Relaxed structures: CoPtNiSi3

Films of CoPtNiSi3 with (11-20) faces were cut to different thicknesses. Each has the bulk's composition, and bare surfaces. Indices refer to the conventional cell of the ordered crystal (R3m). The in-plane lattice was held at the bulk's, and all atoms relaxed.

CoPtNiSi3 (R3m), relaxed in r2SCAN+rVV10:
{"group": "R3m", "cell": {"a": 3.711, "c": 20.193}, "sites": [["Co", "3a", 0, 0, 0.5116], ["Ni", "3a", 0, 0, 0.9936], ["Pt", "3a", 0, 0, 0.1162], ["Si", "3a", 0, 0, 0.3798], ["Si", "3a", 0, 0, 0.6205], ["Si", "3a", 0, 0, 0.8782]]}

The (11-20) surface of CoPtNiSi3 (R3m), 3.7 Å film, relaxed in r2SCAN (doubtful: the cells may differ in a second way, such as a distortion that only some of them made, so their differences needn't come from the stated change):
12
Lattice="7.0835 0.009 0 -1.9598 6.1352 0 0 0 14.8585" pbc="T T F"
Co 3.584 0.314 6.115
Si 5.664 0.915 6.23
Pt 1.417 3.642 6.558
Si -0.359 5.148 6.681
Si 3.63 2.341 7.062
Ni 5.957 3.01 7.079
Si 2.651 5.408 7.797
Ni 4.977 6.078 7.78
Si 0.621 2.08 8.178
Pt 2.396 0.574 8.3
Si 4.684 3.983 8.629
Co 2.604 3.382 8.744

The (11-20) surface of CoPtNiSi3 (R3m), 3.7 Å film, relaxed in PBEsol (doubtful: the cells may differ in a second way, such as a distortion that only some of them made, so their differences needn't come from the stated change):
12
Lattice="7.0641 0.0056 0 -1.9573 6.1275 0 0 0 14.8585" pbc="T T F"
Co 3.584 0.277 6.124
Si 5.67 0.867 6.266
Pt 1.434 3.681 6.511
Si -0.365 5.16 6.783
Si 3.583 2.344 6.991
Ni 5.925 3.009 6.986
Si 2.604 5.408 7.868
Ni 4.946 6.073 7.873
Si 0.614 2.097 8.076
Pt 2.413 0.617 8.348
Si 4.692 3.931 8.593
Co 2.606 3.341 8.735

The (11-20) surface of CoPtNiSi3 (R3m), 3.7 Å film, relaxed in r2SCAN+rVV10 (doubtful: the cells may differ in a second way, such as a distortion that only some of them made, so their differences needn't come from the stated change):
12
Lattice="7.064 0.0071 0 -1.9559 6.1232 0 0 0 14.8585" pbc="T T F"
Co 3.576 0.305 6.117
Si 5.658 0.904 6.227
Pt 1.412 3.637 6.564
Si -0.37 5.141 6.673
Si 3.62 2.341 7.046
Ni 5.939 3.004 7.065
Si 2.642 5.402 7.813
Ni 4.961 6.066 7.794
Si 0.607 2.08 8.186
Pt 2.39 0.576 8.295
Si 4.68 3.966 8.631
Co 2.598 3.367 8.742

The (11-20) surface of CoPtNiSi3 (R3m), 5.6 Å film, relaxed in r2SCAN (doubtful: the cells may differ in a second way, such as a distortion that only some of them made, so their differences needn't come from the stated change):
18
Lattice="7.0835 0.009 0 -1.9598 6.1352 0 0 0 16.717" pbc="T T F"
Co 3.689 0.076 6.472
Si 5.762 0.762 6.502
Pt 1.329 3.762 6.478
Si 3.749 2.327 6.596
Ni 6.015 3.016 6.621
Si -0.585 5.281 6.684
Pt 2.184 0.741 8.358
Si 0.344 2.37 8.358
Co 2.757 3.242 8.358
Si 4.856 3.835 8.358
Si 2.716 5.493 8.358
Ni 4.945 6.113 8.358
Si -0.585 5.281 10.033
Si 3.749 2.327 10.121
Ni 6.015 3.016 10.096
Co 3.689 0.076 10.245
Si 5.762 0.762 10.215
Pt 1.329 3.762 10.239

The (11-20) surface of CoPtNiSi3 (R3m), 5.6 Å film, relaxed in PBEsol (doubtful: the cells may differ in a second way, such as a distortion that only some of them made, so their differences needn't come from the stated change):
18
Lattice="7.0641 0.0056 0 -1.9573 6.1275 0 0 0 16.717" pbc="T T F"
Co 3.673 0.07 6.46
Si 5.758 0.755 6.504
Pt 1.333 3.758 6.488
Si 3.722 2.32 6.589
Ni 6 3.011 6.612
Si -0.579 5.281 6.692
Pt 2.183 0.75 8.358
Si 0.339 2.369 8.358
Co 2.751 3.235 8.358
Si 4.848 3.82 8.358
Si 2.675 5.478 8.358
Ni 4.924 6.098 8.358
Si -0.579 5.281 10.025
Si 3.722 2.32 10.128
Ni 6 3.011 10.105
Si 5.758 0.755 10.213
Pt 1.333 3.758 10.229
Co 3.673 0.07 10.257

The (11-20) surface of CoPtNiSi3 (R3m), 5.6 Å film, relaxed in r2SCAN+rVV10 (doubtful: the cells may differ in a second way, such as a distortion that only some of them made, so their differences needn't come from the stated change):
18
Lattice="7.064 0.0071 0 -1.9559 6.1232 0 0 0 16.717" pbc="T T F"
Co 3.676 0.073 6.471
Si 5.753 0.753 6.495
Pt 1.33 3.753 6.479
Si 3.735 2.326 6.589
Ni 6.001 3.009 6.619
Si -0.597 5.278 6.675
Pt 2.183 0.738 8.358
Si 0.341 2.365 8.358
Co 2.748 3.231 8.358
Si 4.845 3.823 8.358
Si 2.702 5.48 8.358
Ni 4.93 6.101 8.358
Si -0.597 5.278 10.042
Si 3.735 2.326 10.128
Ni 6.001 3.009 10.098
Co 3.676 0.073 10.246
Si 5.753 0.753 10.222
Pt 1.33 3.753 10.238

The (11-20) surface of CoPtNiSi3 (R3m), 7.4 Å film, relaxed in r2SCAN (doubtful: the cells may differ in a second way, such as a distortion that only some of them made, so their differences needn't come from the stated change):
24
Lattice="7.0835 0.009 0 -1.9598 6.1352 0 0 0 18.5755" pbc="T T F"
Si 5.56 0.748 6.135
Co 1.636 6.044 6.292
Pt 1.455 3.533 6.556
Si 3.673 2.27 6.712
Si -0.584 5.056 6.747
Ni 6.027 2.832 6.928
Ni 6.814 0.318 7.975
Si 2.77 5.484 8.129
Pt 2.187 0.773 8.152
Si 4.907 4.061 8.487
Si 0.497 2.494 8.576
Co 2.882 3.26 8.576
Co 3.862 0.192 9.999
Si -0.483 5.561 9.999
Si 5.887 0.994 10.088
Si 3.75 2.416 10.447
Pt 1.208 3.841 10.423
Ni 5.834 3.386 10.6
Ni 5.047 5.9 11.647
Si 0.396 1.989 11.829
Si 2.693 5.337 11.863
Pt 2.435 0.466 12.02
Co 2.616 2.976 12.283
Si 4.58 3.816 12.441

The (11-20) surface of CoPtNiSi3 (R3m), 7.4 Å film, relaxed in PBEsol (doubtful: the cells may differ in a second way, such as a distortion that only some of them made, so their differences needn't come from the stated change):
24
Lattice="7.0641 0.0056 0 -1.9573 6.1275 0 0 0 18.5755" pbc="T T F"
Si 5.562 0.737 6.113
Co 1.61 6.062 6.26
Pt 1.457 3.55 6.593
Si 3.673 2.263 6.74
Si -0.571 5.053 6.748
Ni 6.014 2.818 6.93
Ni 6.787 0.304 7.967
Pt 2.179 0.784 8.144
Si 2.728 5.45 8.089
Si 4.902 4.046 8.501
Si 0.486 2.492 8.592
Co 2.877 3.247 8.609
Co 3.856 0.183 9.966
Si -0.493 5.556 9.984
Si 5.881 0.982 10.074
Pt 1.2 3.848 10.432
Si 3.707 2.386 10.486
Ni 5.809 3.368 10.609
Ni 5.036 5.882 11.646
Si 0.407 1.989 11.827
Si 2.694 5.326 11.835
Pt 2.436 0.486 11.983
Co 2.589 2.998 12.316
Si 4.583 3.801 12.462

The (11-20) surface of CoPtNiSi3 (R3m), 7.4 Å film, relaxed in r2SCAN+rVV10 (doubtful: the cells may differ in a second way, such as a distortion that only some of them made, so their differences needn't come from the stated change):
24
Lattice="7.064 0.0071 0 -1.9559 6.1232 0 0 0 18.5755" pbc="T T F"
Si 5.553 0.737 6.13
Co 1.627 6.031 6.289
Pt 1.45 3.524 6.564
Si 3.666 2.268 6.71
Si -0.589 5.05 6.738
Ni 6.011 2.823 6.928
Ni 6.798 0.315 7.979
Si 2.755 5.47 8.126
Pt 2.185 0.777 8.151
Si 4.895 4.051 8.49
Si 0.488 2.491 8.585
Co 2.873 3.251 8.58
Co 3.85 0.19 9.995
Si -0.49 5.553 9.99
Si 5.873 0.989 10.086
Si 3.733 2.409 10.449
Pt 1.207 3.839 10.425
Ni 5.82 3.377 10.597
Ni 5.033 5.884 11.647
Si 0.389 1.989 11.838
Si 2.688 5.329 11.866
Pt 2.428 0.463 12.011
Co 2.605 2.97 12.286
Si 4.575 3.799 12.445
